Computed properties of SrMnNiGe2 (I-4m2)

The starting structure is a calculated one from the Alexandria database (agm005016454).

Method
We optimised the atoms and lattice with plane-wave PBEsol, keeping the symmetry. We then ran the hybrid HSE06 on the result. For comparison we relaxed it with the machine-learned potential PET-OMat-S.

Computing times, on virtual CPUs of a shared AMD EPYC server
Method | k-points | One run
PBEsol | 10×10×10 | 87 s on 1 CPU
r2SCAN | 10×10×10 | 1.8 min on 1 CPU
HSE06 | 10×10×10 | 94 s on 16 CPUs
HSE12s | 10×10×10 | 94 s on 16 CPUs
PET-OMat-S | n/a | under 1 s on 1 CPU
PBEsol+DMFT (w2dynamics) | 8×8×8 | not given
One run is the wall time to compute the 5-atom cell from scratch, at fixed geometry with those k-points, plus any analysis of its bands, orbitals and charges, which differs between methods. DMFT's k-points and times are for primitive cells, which can have fewer atoms, and one run covers its bands and all the iterations of its loop.

The formation energy's elemental references include antiferromagnetic fcc Mn. HSE06 tends to make a metal's bands too wide and its moments too large, so a GGA is often nearer to measurement. The density of states is a broadened average over interpolated bands, and can be 20% or more from the value at the Fermi level itself. Bulk SrMnNiGe2 was computed with parallel spins. At its relaxed geometry under PBEsol, the lower of two antiparallel starts ends about 45 meV per magnetic atom higher, and no other order was tried.

Structure
data_SrMnNiGe2
_symmetry_space_group_name_H-M 'I-4m2'
_symmetry_Int_Tables_number 119
_cell_length_a 4.126
_cell_length_b 4.126
_cell_length_c 10.484
_cell_angle_alpha 90
_cell_angle_beta 90
_cell_angle_gamma 90
loop_
_atom_site_label
_atom_site_fract_x
_atom_site_fract_y
_atom_site_fract_z
Mn1 0.5 0 0.25
Ni1 0 0.5 0.25
Ge1 0 0 0.3668
Sr1 0 0 0

Properties
Formation energy (eV/atom): PBEsol gives −0.417, PET-OMat-S gives −0.408
Spin moment per atom (μB): PBEsol gives 0.55, HSE06 gives 0.71
Volume per atom (Å³): PBEsol gives 17.84, PET-OMat-S gives 17.88
Bulk modulus (GPa): PBEsol gives 74, PET-OMat-S gives 57
Density of states at E_F (states/eV per atom): PBEsol gives 0.66, HSE06 gives 0.33

It has no band gap in PBEsol, and the states at the Fermi level are mainly Mn d and Ni d. It has none in HSE06 or HSE12s either. Dynamical mean-field theory (PBEsol+DMFT in w2dynamics; U = 6 eV and J = 0.76 eV on Mn d; U = 8.5 eV and J = 0.93 eV on Ni d) describes the paramagnet at 600 K. Such results depend on U and J. The paramagnet is a bad metal, in which d electrons of Mn scatter too strongly to form quasiparticles, so it has no mass enhancement. It has unscreened d moments of up to 2.4 μB.

Stability
At 0 K, PBEsol finds no imaginary vibration at the zone centre.